Relaxed structures: In2Ga5P7

In In2Ga5P7, every P atom was replaced by As or Sb. Each began in the structure of In2Ga5P7, and the atoms and the lattice relaxed within its symmetry.

In2Ga5P7 (R3m), relaxed in r2SCAN:
{"group": "R3m", "cell": {"a": 3.943, "c": 67.945}, "sites": [["Ga", "3a", 0, 0, 0.0009], ["Ga", "3a", 0, 0, 0.2883], ["Ga", "3a", 0, 0, 0.426], ["Ga", "3a", 0, 0, 0.7135], ["Ga", "3a", 0, 0, 0.8572], ["In", "3a", 0, 0, 0.1418], ["In", "3a", 0, 0, 0.573], ["P", "3a", 0, 0, 0.0357], ["P", "3a", 0, 0, 0.1794], ["P", "3a", 0, 0, 0.3231], ["P", "3a", 0, 0, 0.4606], ["P", "3a", 0, 0, 0.6105], ["P", "3a", 0, 0, 0.7482], ["P", "3a", 0, 0, 0.8917]]}

In2Ga5As7 (R3m), relaxed in r2SCAN:
{"group": "R3m", "cell": {"a": 4.095, "c": 70.481}, "sites": [["As", "3a", 0, 0, 0.1082], ["As", "3a", 0, 0, 0.2516], ["As", "3a", 0, 0, 0.3897], ["As", "3a", 0, 0, 0.5392], ["As", "3a", 0, 0, 0.677], ["As", "3a", 0, 0, 0.8207], ["As", "3a", 0, 0, 0.9643], ["Ga", "3a", 0, 0, 0.1429], ["Ga", "3a", 0, 0, 0.2865], ["Ga", "3a", 0, 0, 0.5738], ["Ga", "3a", 0, 0, 0.7118], ["Ga", "3a", 0, 0, 0.9992], ["In", "3a", 0, 0, 0.4271], ["In", "3a", 0, 0, 0.8581]]}

In2Ga5As7 (R3m), relaxed in PBEsol:
{"group": "R3m", "cell": {"a": 4.087, "c": 70.32}, "sites": [["As", "3a", 0, 0, 0.0357], ["As", "3a", 0, 0, 0.1793], ["As", "3a", 0, 0, 0.323], ["As", "3a", 0, 0, 0.4609], ["As", "3a", 0, 0, 0.6103], ["As", "3a", 0, 0, 0.7484], ["As", "3a", 0, 0, 0.8918], ["Ga", "3a", 0, 0, 0.0008], ["Ga", "3a", 0, 0, 0.2881], ["Ga", "3a", 0, 0, 0.4262], ["Ga", "3a", 0, 0, 0.7135], ["Ga", "3a", 0, 0, 0.8571], ["In", "3a", 0, 0, 0.142], ["In", "3a", 0, 0, 0.5729]]}

In2Ga5Sb7 (R3m), relaxed in PBEsol:
{"group": "R3m", "cell": {"a": 4.406, "c": 75.605}, "sites": [["Ga", "3a", 0, 0, 0.0007], ["Ga", "3a", 0, 0, 0.2879], ["Ga", "3a", 0, 0, 0.4262], ["Ga", "3a", 0, 0, 0.7134], ["Ga", "3a", 0, 0, 0.8571], ["In", "3a", 0, 0, 0.1421], ["In", "3a", 0, 0, 0.5729], ["Sb", "3a", 0, 0, 0.0357], ["Sb", "3a", 0, 0, 0.1793], ["Sb", "3a", 0, 0, 0.3229], ["Sb", "3a", 0, 0, 0.4612], ["Sb", "3a", 0, 0, 0.6101], ["Sb", "3a", 0, 0, 0.7485], ["Sb", "3a", 0, 0, 0.892]]}

In2Ga5As7 (R3m), held on the lattice of In2Ga5P7, relaxed in r2SCAN:
{"group": "R3m", "cell": {"a": 3.943, "c": 67.946}, "sites": [["As", "3a", 0, 0, 0.0357], ["As", "3a", 0, 0, 0.1794], ["As", "3a", 0, 0, 0.3232], ["As", "3a", 0, 0, 0.4605], ["As", "3a", 0, 0, 0.6106], ["As", "3a", 0, 0, 0.7482], ["As", "3a", 0, 0, 0.8917], ["Ga", "3a", 0, 0, 0.0008], ["Ga", "3a", 0, 0, 0.2883], ["Ga", "3a", 0, 0, 0.4258], ["Ga", "3a", 0, 0, 0.7134], ["Ga", "3a", 0, 0, 0.857], ["In", "3a", 0, 0, 0.1421], ["In", "3a", 0, 0, 0.5733]]}

In2Ga5As7 (R3m), held on the lattice of In2Ga5P7, relaxed in PBEsol:
{"group": "R3m", "cell": {"a": 3.931, "c": 67.714}, "sites": [["As", "3a", 0, 0, 0.0357], ["As", "3a", 0, 0, 0.1794], ["As", "3a", 0, 0, 0.3232], ["As", "3a", 0, 0, 0.4605], ["As", "3a", 0, 0, 0.6106], ["As", "3a", 0, 0, 0.7483], ["As", "3a", 0, 0, 0.8917], ["Ga", "3a", 0, 0, 0.0008], ["Ga", "3a", 0, 0, 0.2882], ["Ga", "3a", 0, 0, 0.4258], ["Ga", "3a", 0, 0, 0.7133], ["Ga", "3a", 0, 0, 0.857], ["In", "3a", 0, 0, 0.1422], ["In", "3a", 0, 0, 0.5733]]}
